Crystal record: GeC3Si12 (Pm)

GeC3Si12 was modelled from GeSi3 (R3m; itself made from Si by substitution) by replacing 75% of the Ge by C in an ordered pattern.

Method
The geometry is from PBEsol (VASP, 520 eV cutoff) under symmetry constraints. Values from the machine-learned potential PET-OMAD-S follow a separate relaxation.

Computing times, on virtual CPUs of a shared server
Method | k-points | One run
PBEsol (VASP) | 11×6×3 | 3.9 min on 4 CPUs
PET-OMAD-S | n/a | under 1 s on 1 CPU
One run is the wall time to compute the 16-atom cell from scratch, at fixed geometry with those k-points, plus any analysis of its bands, orbitals and charges, which differs between methods.

The density of states is a broadened average over interpolated bands, and can be 20% or more from the value at the Fermi level itself. The formation energy's elemental references include diamond-cubic C.

Properties
Property | PBEsol | PET-OMAD-S
Formation energy (eV/atom) | 0.248 | 0.218
Volume per atom (Å³) | 16.09 | 16.05
Bulk modulus (GPa) | n/a | 104
Density of states within 0.4 eV of E_F (states/eV per atom) | 0.13 | n/a

It has no band gap in PBEsol, and the states at the Fermi level are mainly Si p. The tight-binding model GFN1-xTB disagrees on the volume per atom, giving 18.06 Å³.

Stability
At 0 K, PET-OMAD-S finds no imaginary vibration in a supercell of 64 atoms. In PBEsol it is unstable against its elements.

Structure
The crystal is monoclinic (Pm). Its primitive cell in fractional coordinates:
a, b, c = 3.53, 6.157, 12.027 Å; α, β, γ = 99.98°, 90°, 90°
Si 0.5 0.1146 0.8445
Si 0 0.615 0.8463
Si 0 0.8469 0.637
Si 0.5 0.4147 0.6407
Si 0.5 0.9151 0.3174
Si 0 0.4621 0.3247
Si 0 0.1296 0.3756
Si 0.5 0.6373 0.4232
Si 0 0.6808 0.04
Si 0.5 0.1831 0.0471
Si 0.5 0.8689 0.122
Si 0 0.3848 0.1259
C 0 0.9261 0.7976
C 0.5 0.442 0.8005
C 0.5 0.6928 0.5869
Ge 0 0.1864 0.5704